Ge4As3P (I4mm)

Ge4As3P was modelled from GeP (I4mm) by replacing 75% of the P by As in an ordered pattern.

Our DFT code relaxed the cell in r2SCAN, with our DFT code's soft PAW datasets, plane waves to 500 eV, Gaussian smearing of 0.1 eV. A copy was also relaxed with PBEsol (our DFT code), the machine-learned potential SevenNet-0 and LDA (GPAW).

Computing times, on virtual CPUs of a shared Intel Xeon server
Method | k-points | One run
r2SCAN (our DFT code) | 7×7×7 | 3 min on 1 CPU
PBEsol (our DFT code) | 7×7×7 | 2 min on 1 CPU
LDA (GPAW) | 7×7×7 | not given
r2SCAN (our DFT code, second run) | 7×7×7 | 1.9 min on 1 CPU
SevenNet-0 | n/a | under 1 s on 1 CPU
One run is the wall time to compute the 8-atom cell from scratch, at fixed geometry with those k-points, plus any analysis of its bands, orbitals and charges, which differs between methods.

The formation energy's elemental references include orthorhombic P. The density of states is a broadened average over interpolated bands, and can be 20% or more from the value at the Fermi level itself.

Method | Formation energy (eV/atom) | Volume per atom (Å³) | Bulk modulus (GPa) | Density of states within 0.4 eV of E_F (states/eV per atom)
r2SCAN | 0.090 | 19.72 | n/a | 0.23
PBEsol | 0.019 | 19.28 | 76 | 0.27
SevenNet-0 | 0.013 | 20.82 | n/a | n/a
LDA | n/a | 18.90 | n/a | 0.26

It has no band gap in r2SCAN, and the states at the Fermi level are mainly As p and Ge p.

At 0 K, r2SCAN finds no imaginary vibration at the zone centre, though SevenNet-0 finds a vibration that is very soft or unstable. In r2SCAN it is unstable against its elements.

data_Ge4As3P
_symmetry_space_group_name_H-M 'I4mm'
_symmetry_Int_Tables_number 107
_cell_length_a 5.177
_cell_length_b 5.177
_cell_length_c 11.771
_cell_angle_alpha 90
_cell_angle_beta 90
_cell_angle_gamma 90
loop_
_atom_site_label
_atom_site_fract_x
_atom_site_fract_y
_atom_site_fract_z
As1 0 0.5 0.2085
As2 0 0 0.4574
P1 0 0 0.9598
Ge1 0 0.5 0.4972
Ge2 0 0 0.2472
Ge3 0 0 0.7572